Relaxed structures: WMoSSe3

In WMoSSe3, a fraction x of the Se atoms was replaced by Te. Every composition used one cell of 12 atoms with 6 of these sites, and the atoms and the lattice relaxed.

WMoSSe3 (Pm), relaxed in HSE06+D3 (VASP):
{"group": "Pm", "cell": {"a": 5.602, "b": 3.234, "c": 6.781, "beta": 105.92}, "sites": [["Mo", "1a", 0.3365, 0, 0.0036], ["S", "1a", 0.7449, 0, 0.2353], ["Se", "1a", 0.5826, 0, 0.7454], ["Se", "1b", 0.0828, 0.5, 0.7495], ["Se", "1b", 0.2532, 0.5, 0.2597], ["W", "1b", 0.8327, 0.5, 0.0045]]}

WMoSSe3 (Pm), relaxed in rev-vdW-DF2 (VASP):
{"group": "Pm", "cell": {"a": 5.665, "b": 3.271, "c": 6.721, "beta": 106.19}, "sites": [["Mo", "1b", 0.3368, 0.5, 0.0035], ["S", "1b", 0.7465, 0.5, 0.2409], ["Se", "1a", 0.0804, 0, 0.7432], ["Se", "1a", 0.255, 0, 0.266], ["Se", "1b", 0.5814, 0.5, 0.7392], ["W", "1a", 0.8325, 0, 0.0051]]}

WMoSSe3 (Pm), relaxed in r2SCAN+D3(BJ) (VASP):
{"group": "Pm", "cell": {"a": 5.662, "b": 3.269, "c": 6.714, "beta": 106.2}, "sites": [["Mo", "1a", 0.3367, 0, 0.0035], ["S", "1a", 0.746, 0, 0.2385], ["Se", "1a", 0.5825, 0, 0.742], ["Se", "1b", 0.0812, 0.5, 0.746], ["Se", "1b", 0.2537, 0.5, 0.2632], ["W", "1b", 0.8326, 0.5, 0.0048]]}

WMoSTeSe2 (Cm), relaxed in rev-vdW-DF2 (VASP):
{"group": "Cm", "cell": {"a": 11.491, "b": 6.644, "c": 7.614, "beta": 117.84}, "sites": [["Mo", "4b", 0.0813, 0.2507, 0.003], ["S", "4b", 0.4876, 0.2489, 0.2295], ["Se", "2a", 0.0928, 0, 0.7597], ["Se", "2a", 0.2443, 0.5, 0.2503], ["Se", "4b", 0.3387, 0.252, 0.7516], ["Te", "2a", 0.0822, 0.5, 0.7214], ["Te", "2a", 0.2543, 0, 0.2855], ["W", "2a", 0.3378, 0, 0.0037], ["W", "2a", 0.3387, 0.5, 0.0072]]}

WMoSTeSe2 (Cm), relaxed in r2SCAN+D3(BJ) (VASP):
{"group": "Cm", "cell": {"a": 11.491, "b": 6.64, "c": 7.613, "beta": 117.88}, "sites": [["Mo", "4b", 0.0813, 0.2506, 0.0031], ["S", "4b", 0.4867, 0.249, 0.2271], ["Se", "2a", 0.0939, 0, 0.7628], ["Se", "2a", 0.2436, 0.5, 0.2471], ["Se", "4b", 0.3394, 0.2519, 0.7542], ["Te", "2a", 0.083, 0.5, 0.7242], ["Te", "2a", 0.2539, 0, 0.2829], ["W", "2a", 0.3378, 0, 0.0037], ["W", "2a", 0.3385, 0.5, 0.0065]]}

WMoSTe2Se (Pm), relaxed in HSE06+D3 (VASP):
{"group": "Pm", "cell": {"a": 5.751, "b": 3.34, "c": 7.174, "beta": 101.83}, "sites": [["Mo", "1a", 0.3377, 0, 0.0033], ["S", "1a", 0.7206, 0, 0.2103], ["Se", "1b", 0.1077, 0.5, 0.7766], ["Te", "1a", 0.5993, 0, 0.7322], ["Te", "1b", 0.2368, 0.5, 0.2712], ["W", "1b", 0.8307, 0.5, 0.0044]]}

WMoSTe2Se (Pm), relaxed in rev-vdW-DF2 (VASP):
{"group": "Pm", "cell": {"a": 5.817, "b": 3.38, "c": 7.148, "beta": 101.79}, "sites": [["Mo", "1a", 0.3381, 0, 0.003], ["S", "1a", 0.7205, 0, 0.2136], ["Se", "1b", 0.1071, 0.5, 0.7731], ["Te", "1a", 0.6003, 0, 0.7275], ["Te", "1b", 0.2365, 0.5, 0.2756], ["W", "1b", 0.8302, 0.5, 0.0051]]}

WMoSTe2Se (Pm), relaxed in r2SCAN+D3(BJ) (VASP):
{"group": "Pm", "cell": {"a": 5.82, "b": 3.378, "c": 7.149, "beta": 101.94}, "sites": [["Mo", "1a", 0.338, 0, 0.0032], ["S", "1a", 0.7208, 0, 0.2109], ["Se", "1b", 0.107, 0.5, 0.7759], ["Te", "1a", 0.6, 0, 0.7302], ["Te", "1b", 0.2363, 0.5, 0.2732], ["W", "1b", 0.8305, 0.5, 0.0046]]}

W2Mo2S2Te5Se (Cm), relaxed in rev-vdW-DF2 (VASP):
{"group": "Cm", "cell": {"a": 11.771, "b": 6.815, "c": 8.162, "beta": 120.64}, "sites": [["Mo", "4b", 0.4181, 0.2528, 0.9944], ["S", "4b", 0.0071, 0.2516, 0.784], ["Se", "2a", 0.4109, 0.5, 0.2224], ["Te", "2a", 0.2371, 0.5, 0.7252], ["Te", "2a", 0.2373, 0, 0.7293], ["Te", "2a", 0.4211, 0, 0.2537], ["Te", "4b", 0.179, 0.2504, 0.2669], ["W", "2a", 0.158, 0, 0.9905], ["W", "2a", 0.1619, 0.5, 0.9922]]}

WMoSTe3 (Pm), relaxed in HSE06+D3 (VASP):
{"group": "Pm", "cell": {"a": 5.877, "b": 3.398, "c": 7.306, "beta": 104.98}, "sites": [["Mo", "1b", 0.3453, 0.5, 0.0088], ["S", "1b", 0.7363, 0.5, 0.2148], ["Te", "1a", 0.0857, 0, 0.7548], ["Te", "1a", 0.2525, 0, 0.2668], ["Te", "1b", 0.5857, 0.5, 0.7419], ["W", "1a", 0.8272, 0, 0.0109]]}

WMoSTe3 (Pm), relaxed in rev-vdW-DF2 (VASP):
{"group": "Pm", "cell": {"a": 5.952, "b": 3.441, "c": 7.254, "beta": 105.15}, "sites": [["Mo", "1b", 0.3462, 0.5, 0.0084], ["S", "1b", 0.7371, 0.5, 0.2197], ["Te", "1a", 0.0838, 0, 0.7499], ["Te", "1a", 0.2532, 0, 0.2714], ["Te", "1b", 0.5859, 0.5, 0.7366], ["W", "1a", 0.8264, 0, 0.012]]}

WMoSTe3 (Pm), relaxed in r2SCAN+D3(BJ) (VASP):
{"group": "Pm", "cell": {"a": 5.953, "b": 3.439, "c": 7.262, "beta": 105.19}, "sites": [["Mo", "1a", 0.3462, 0, 0.0085], ["S", "1a", 0.7369, 0, 0.2168], ["Te", "1a", 0.5865, 0, 0.7396], ["Te", "1b", 0.0845, 0.5, 0.753], ["Te", "1b", 0.2521, 0.5, 0.2686], ["W", "1b", 0.8266, 0.5, 0.0114]]}
